Relaxed structures: Pt9CuZn2

One point defect at a time was put into Pt9CuZn2: Pt vacancy (site 1 of 4); Cu-on-Pt antisite (site 1 of 4). The perfect cell has 48 atoms. Its lattice was held, and the atoms relaxed.

A neutral Pt vacancy (site 1 of 4) in Pt9CuZn2 (P4/mmm), 48-atom cell, relaxed in r2SCAN:
{"group": "I4/mmm", "cell": {"a": 7.781, "c": 23.266}, "sites": [["Cu", "8h", 0.2477, 0.2477, 0], ["Pt", "2b", 0, 0, 0.5], ["Pt", "4c", 0, 0.5, 0], ["Pt", "4e", 0, 0, 0.1646], ["Pt", "4e", 0, 0, 0.3332], ["Pt", "8g", 0, 0.5, 0.1659], ["Pt", "16n", 0, 0.2451, 0.0804], ["Pt", "16n", 0, 0.25, 0.2494], ["Pt", "16n", 0, 0.2507, 0.4175], ["Zn", "16m", 0.25, 0.25, 0.3347]]}

A neutral Pt vacancy (site 1 of 4) in Pt9CuZn2 (P4/mmm), 48-atom cell, relaxed in PBEsol:
{"group": "I4/mmm", "cell": {"a": 7.736, "c": 23.145}, "sites": [["Cu", "8h", 0.2478, 0.2478, 0], ["Pt", "2b", 0, 0, 0.5], ["Pt", "4c", 0, 0.5, 0], ["Pt", "4e", 0, 0, 0.1646], ["Pt", "4e", 0, 0, 0.3332], ["Pt", "8g", 0, 0.5, 0.1658], ["Pt", "16n", 0, 0.2454, 0.0804], ["Pt", "16n", 0, 0.2501, 0.2494], ["Pt", "16n", 0, 0.2506, 0.4176], ["Zn", "16m", 0.25, 0.25, 0.1654]]}

A neutral Cu-on-Pt antisite (site 1 of 4) in Pt9CuZn2 (P4/mmm), 48-atom cell, relaxed in r2SCAN:
{"group": "I4/mmm", "cell": {"a": 7.781, "c": 23.266}, "sites": [["Cu", "2a", 0, 0, 0], ["Cu", "8h", 0.2491, 0.2491, 0], ["Pt", "2b", 0, 0, 0.5], ["Pt", "4c", 0, 0.5, 0], ["Pt", "4e", 0, 0, 0.1652], ["Pt", "4e", 0, 0, 0.3333], ["Pt", "8g", 0, 0.5, 0.1662], ["Pt", "16n", 0, 0.2473, 0.0811], ["Pt", "16n", 0, 0.25, 0.2496], ["Pt", "16n", 0, 0.2504, 0.4173], ["Zn", "16m", 0.2499, 0.2499, 0.1656]]}

A neutral Cu-on-Pt antisite (site 1 of 4) in Pt9CuZn2 (P4/mmm), 48-atom cell, relaxed in PBEsol:
{"group": "I4/mmm", "cell": {"a": 7.736, "c": 23.145}, "sites": [["Cu", "2a", 0, 0, 0], ["Cu", "8h", 0.249, 0.249, 0], ["Pt", "2b", 0, 0, 0.5], ["Pt", "4c", 0, 0.5, 0], ["Pt", "4e", 0, 0, 0.1652], ["Pt", "4e", 0, 0, 0.3333], ["Pt", "8g", 0, 0.5, 0.1661], ["Pt", "16n", 0, 0.2475, 0.0812], ["Pt", "16n", 0, 0.25, 0.2496], ["Pt", "16n", 0, 0.2502, 0.4174], ["Zn", "16m", 0.2499, 0.2499, 0.1656]]}
